Relaxed structures: Ge3Si3C2

In Ge3Si3C2, every Si atom was replaced by Sn or Pb. Each began in the structure of Ge3Si3C2, and the atoms and the lattice relaxed within its symmetry.

Ge3Si3C2 (Cm), relaxed in r2SCAN (our DFT code):
{"group": "Cm", "cell": {"a": 11.595, "b": 3.505, "c": 6.182, "beta": 99.37}, "sites": [["C", "2a", 0.2485, 0, 0.7749], ["C", "2a", 0.4984, 0.5, 0.9857], ["Ge", "2a", 0.0058, 0.5, 0.4989], ["Ge", "2a", 0.2469, 0.5, 0.2498], ["Ge", "2a", 0.4264, 0, 0.8349], ["Si", "2a", 0.1672, 0, 0.026], ["Si", "2a", 0.2072, 0.5, 0.6171], ["Si", "2a", 0.4496, 0.5, 0.2625]]}

Ge3Si3C2 (Cm), relaxed in PBEsol (our DFT code):
{"group": "Cm", "cell": {"a": 11.558, "b": 3.469, "c": 6.207, "beta": 99.17}, "sites": [["C", "2a", 0.2487, 0, 0.7762], ["C", "2a", 0.498, 0.5, 0.9829], ["Ge", "2a", 0.0062, 0.5, 0.4993], ["Ge", "2a", 0.2466, 0.5, 0.2532], ["Ge", "2a", 0.4262, 0, 0.8349], ["Si", "2a", 0.1662, 0, 0.0235], ["Si", "2a", 0.2084, 0.5, 0.6213], ["Si", "2a", 0.4496, 0.5, 0.2588]]}

Ge3Si3C2 (Cm), relaxed in r2SCAN+SOC (our DFT code):
{"group": "Cm", "cell": {"a": 11.595, "b": 3.505, "c": 6.181, "beta": 99.37}, "sites": [["C", "2a", 0.2485, 0, 0.7749], ["C", "2a", 0.4984, 0.5, 0.9857], ["Ge", "2a", 0.0058, 0.5, 0.4989], ["Ge", "2a", 0.2469, 0.5, 0.2498], ["Ge", "2a", 0.4264, 0, 0.8349], ["Si", "2a", 0.1672, 0, 0.0261], ["Si", "2a", 0.2072, 0.5, 0.6171], ["Si", "2a", 0.4496, 0.5, 0.2625]]}

Ge3Si3C2 (Cm), relaxed in HSE06 (our DFT code):
{"group": "Cm", "cell": {"a": 11.577, "b": 3.501, "c": 6.176, "beta": 99.36}, "sites": [["C", "2a", 0.2488, 0, 0.7757], ["C", "2a", 0.4981, 0.5, 0.9843], ["Ge", "2a", 0.0057, 0.5, 0.4986], ["Ge", "2a", 0.2466, 0.5, 0.2498], ["Ge", "2a", 0.4263, 0, 0.8356], ["Si", "2a", 0.1669, 0, 0.0261], ["Si", "2a", 0.2075, 0.5, 0.6183], ["Si", "2a", 0.45, 0.5, 0.2617]]}

Ge3Si3C2 (Cm), relaxed in HSE03+SOC (our DFT code):
{"group": "Cm", "cell": {"a": 11.585, "b": 3.503, "c": 6.182, "beta": 99.35}, "sites": [["C", "2a", 0.2487, 0, 0.7757], ["C", "2a", 0.4981, 0.5, 0.9843], ["Ge", "2a", 0.0058, 0.5, 0.4986], ["Ge", "2a", 0.2467, 0.5, 0.2501], ["Ge", "2a", 0.4262, 0, 0.8355], ["Si", "2a", 0.1668, 0, 0.0258], ["Si", "2a", 0.2076, 0.5, 0.6187], ["Si", "2a", 0.45, 0.5, 0.2613]]}

Ge3Si3C2 (Cm), relaxed in BLYP (SIESTA):
{"group": "Cm", "cell": {"a": 11.926, "b": 3.623, "c": 6.35, "beta": 99.17}, "sites": [["C", "2a", 0.0002, 0, 0.9918], ["C", "2a", 0.2465, 0, 0.7734], ["Ge", "2a", 0.0057, 0.5, 0.4974], ["Ge", "2a", 0.2472, 0.5, 0.2462], ["Ge", "2a", 0.4267, 0, 0.8357], ["Si", "2a", 0.1679, 0, 0.0267], ["Si", "2a", 0.2062, 0.5, 0.6139], ["Si", "2a", 0.4497, 0.5, 0.2649]]}

Ge3Sn3C2 (Cm), relaxed in PBEsol (our DFT code):
{"group": "Cm", "cell": {"a": 12.587, "b": 3.792, "c": 6.86, "beta": 100.25}, "sites": [["C", "2a", 0.2646, 0, 0.7757], ["C", "2a", 0.4861, 0.5, 0.9628], ["Ge", "2a", 0.0016, 0.5, 0.5275], ["Ge", "2a", 0.2445, 0.5, 0.249], ["Ge", "2a", 0.4255, 0, 0.8383], ["Sn", "2a", 0.166, 0, 0.0158], ["Sn", "2a", 0.2116, 0.5, 0.6129], ["Sn", "2a", 0.4501, 0.5, 0.268]]}

Ge3Sn3C2 (Cm), relaxed in HSE06 (our DFT code):
{"group": "Cm", "cell": {"a": 12.616, "b": 3.818, "c": 6.818, "beta": 100.3}, "sites": [["C", "2a", 0.2642, 0, 0.7751], ["C", "2a", 0.4868, 0.5, 0.9652], ["Ge", "2a", 0.0023, 0.5, 0.5255], ["Ge", "2a", 0.2443, 0.5, 0.2472], ["Ge", "2a", 0.4251, 0, 0.8358], ["Sn", "2a", 0.1665, 0, 0.0184], ["Sn", "2a", 0.2112, 0.5, 0.6121], ["Sn", "2a", 0.4496, 0.5, 0.2707]]}

Ge3Sn3C2 (Cm), relaxed in BLYP (SIESTA):
{"group": "Cm", "cell": {"a": 13.145, "b": 3.994, "c": 7.123, "beta": 99.96}, "sites": [["C", "2a", 0.2638, 0, 0.7732], ["C", "2a", 0.4878, 0.5, 0.9693], ["Ge", "2a", 0.0021, 0.5, 0.5247], ["Ge", "2a", 0.2449, 0.5, 0.2452], ["Ge", "2a", 0.4249, 0, 0.8363], ["Sn", "2a", 0.1675, 0, 0.0197], ["Sn", "2a", 0.2101, 0.5, 0.6091], ["Sn", "2a", 0.4489, 0.5, 0.2725]]}

Ge3Pb3C2 (Cm), relaxed in PBEsol (our DFT code) (doubtful: two programs disagree under PBEsol):
{"group": "Cm", "cell": {"a": 11.914, "b": 3.403, "c": 9.204, "beta": 116.53}, "sites": [["C", "2a", 0.2487, 0.5, 0.2223], ["C", "2a", 0.49, 0.5, 0.0608], ["Ge", "2a", 0.0715, 0.5, 0.172], ["Ge", "2a", 0.0847, 0.5, 0.4548], ["Ge", "2a", 0.2428, 0, 0.6426], ["Pb", "2a", 0.2761, 0.5, 0.9912], ["Pb", "2a", 0.3373, 0, 0.3981], ["Pb", "2a", 0.499, 0.5, 0.8083]]}

Ge3Pb3C2 (Cm), relaxed in r2SCAN+SOC (our DFT code):
{"group": "Cm", "cell": {"a": 11.895, "b": 3.426, "c": 9.609, "beta": 117.02}, "sites": [["C", "2a", 0.2499, 0.5, 0.2257], ["C", "2a", 0.4892, 0.5, 0.0656], ["Ge", "2a", 0.0714, 0.5, 0.1756], ["Ge", "2a", 0.0841, 0.5, 0.4446], ["Ge", "2a", 0.2434, 0, 0.6172], ["Pb", "2a", 0.2745, 0.5, 0.0026], ["Pb", "2a", 0.3395, 0, 0.3943], ["Pb", "2a", 0.498, 0.5, 0.8243]]}

Ge3Pb3C2 (Cm), relaxed in HSE06 (our DFT code):
{"group": "Cm", "cell": {"a": 11.885, "b": 3.384, "c": 9.687, "beta": 116.42}, "sites": [["C", "2a", 0.2507, 0.5, 0.2273], ["C", "2a", 0.4896, 0.5, 0.064], ["Ge", "2a", 0.0723, 0.5, 0.1738], ["Ge", "2a", 0.0803, 0.5, 0.4388], ["Ge", "2a", 0.2427, 0, 0.616], ["Pb", "2a", 0.2781, 0.5, 0.009], ["Pb", "2a", 0.3369, 0, 0.3946], ["Pb", "2a", 0.4993, 0.5, 0.8264]]}

Ge3Pb3C2 (Cm), relaxed in HSE03+SOC (our DFT code):
{"group": "Cm", "cell": {"a": 11.886, "b": 3.387, "c": 9.662, "beta": 116.21}, "sites": [["C", "2a", 0.2504, 0.5, 0.2268], ["C", "2a", 0.4898, 0.5, 0.0643], ["Ge", "2a", 0.0721, 0.5, 0.174], ["Ge", "2a", 0.08, 0.5, 0.4394], ["Ge", "2a", 0.2429, 0, 0.6169], ["Pb", "2a", 0.2781, 0.5, 0.008], ["Pb", "2a", 0.3367, 0, 0.394], ["Pb", "2a", 0.5, 0.5, 0.8266]]}

Ge3Pb3C2 (Cm), relaxed in BLYP (SIESTA) (doubtful: it relaxed to a cell whose proportions differ from the given one's by over 8%):
{"group": "Cm", "cell": {"a": 12.573, "b": 3.603, "c": 10.972, "beta": 121.59}, "sites": [["C", "2a", 0.2481, 0.5, 0.2254], ["C", "2a", 0.4795, 0.5, 0.075], ["Ge", "2a", 0.0694, 0.5, 0.1803], ["Ge", "2a", 0.0965, 0.5, 0.434], ["Ge", "2a", 0.2659, 0, 0.5877], ["Pb", "2a", 0.2602, 0.5, 0.0139], ["Pb", "2a", 0.3502, 0, 0.3841], ["Pb", "2a", 0.48, 0.5, 0.8497]]}
